Relaxed structures: Al2BAs3

Hydrostatic pressure was applied to Al2BAs3. The atoms and the lattice relaxed at each pressure.

Al2BAs3 (I-4m2), relaxed in rSCAN (GPAW):
{"group": "I-4m2", "cell": {"a": 3.775, "c": 16.586}, "sites": [["Al", "4e", 0, 0, 0.1601], ["As", "2c", 0, 0.5, 0.25], ["As", "4f", 0, 0.5, 0.5687], ["B", "2b", 0, 0, 0.5]]}

Al2BAs3 (I-4m2), at 2 GPa, relaxed in r2SCAN (VASP):
{"group": "I-4m2", "cell": {"a": 3.746, "c": 16.493}, "sites": [["Al", "4e", 0, 0, 0.16], ["As", "2c", 0, 0.5, 0.25], ["As", "4f", 0, 0.5, 0.5686], ["B", "2b", 0, 0, 0.5]]}

Al2BAs3 (I-4m2), at 2 GPa, relaxed in PBEsol (Quantum ESPRESSO):
{"group": "I-4m2", "cell": {"a": 3.736, "c": 16.509}, "sites": [["Al", "4e", 0, 0, 0.1597], ["As", "2c", 0, 0.5, 0.25], ["As", "4f", 0, 0.5, 0.5677], ["B", "2b", 0, 0, 0.5]]}

Al2BAs3 (I-4m2), at 2 GPa, relaxed in rSCAN (GPAW):
{"group": "I-4m2", "cell": {"a": 3.746, "c": 16.492}, "sites": [["Al", "4e", 0, 0, 0.16], ["As", "2c", 0, 0.5, 0.25], ["As", "4f", 0, 0.5, 0.5685], ["B", "2b", 0, 0, 0.5]]}

Al2BAs3 (I-4m2), at 4 GPa, relaxed in r2SCAN (VASP):
{"group": "I-4m2", "cell": {"a": 3.719, "c": 16.409}, "sites": [["Al", "4e", 0, 0, 0.16], ["As", "2c", 0, 0.5, 0.25], ["As", "4f", 0, 0.5, 0.5684], ["B", "2b", 0, 0, 0.5]]}

Al2BAs3 (I-4m2), at 4 GPa, relaxed in PBEsol (Quantum ESPRESSO):
{"group": "I-4m2", "cell": {"a": 3.708, "c": 16.423}, "sites": [["Al", "4e", 0, 0, 0.1596], ["As", "2c", 0, 0.5, 0.25], ["As", "4f", 0, 0.5, 0.5676], ["B", "2b", 0, 0, 0.5]]}

Al2BAs3 (I-4m2), at 4 GPa, relaxed in rSCAN (GPAW):
{"group": "I-4m2", "cell": {"a": 3.718, "c": 16.408}, "sites": [["Al", "4e", 0, 0, 0.16], ["As", "2c", 0, 0.5, 0.25], ["As", "4f", 0, 0.5, 0.5684], ["B", "2b", 0, 0, 0.5]]}

Al2BAs3 (I-4m2), at 8 GPa, relaxed in r2SCAN (VASP):
{"group": "I-4m2", "cell": {"a": 3.67, "c": 16.262}, "sites": [["Al", "4e", 0, 0, 0.1599], ["As", "2c", 0, 0.5, 0.25], ["As", "4f", 0, 0.5, 0.5682], ["B", "2b", 0, 0, 0.5]]}

Al2BAs3 (I-4m2), at 8 GPa, relaxed in PBEsol (Quantum ESPRESSO):
{"group": "I-4m2", "cell": {"a": 3.657, "c": 16.275}, "sites": [["Al", "4e", 0, 0, 0.1596], ["As", "2c", 0, 0.5, 0.25], ["As", "4f", 0, 0.5, 0.5674], ["B", "2b", 0, 0, 0.5]]}

Al2BAs3 (I-4m2), at 8 GPa, relaxed in rSCAN (GPAW):
{"group": "I-4m2", "cell": {"a": 3.669, "c": 16.261}, "sites": [["Al", "4e", 0, 0, 0.1599], ["As", "2c", 0, 0.5, 0.25], ["As", "4f", 0, 0.5, 0.5681], ["B", "2b", 0, 0, 0.5]]}
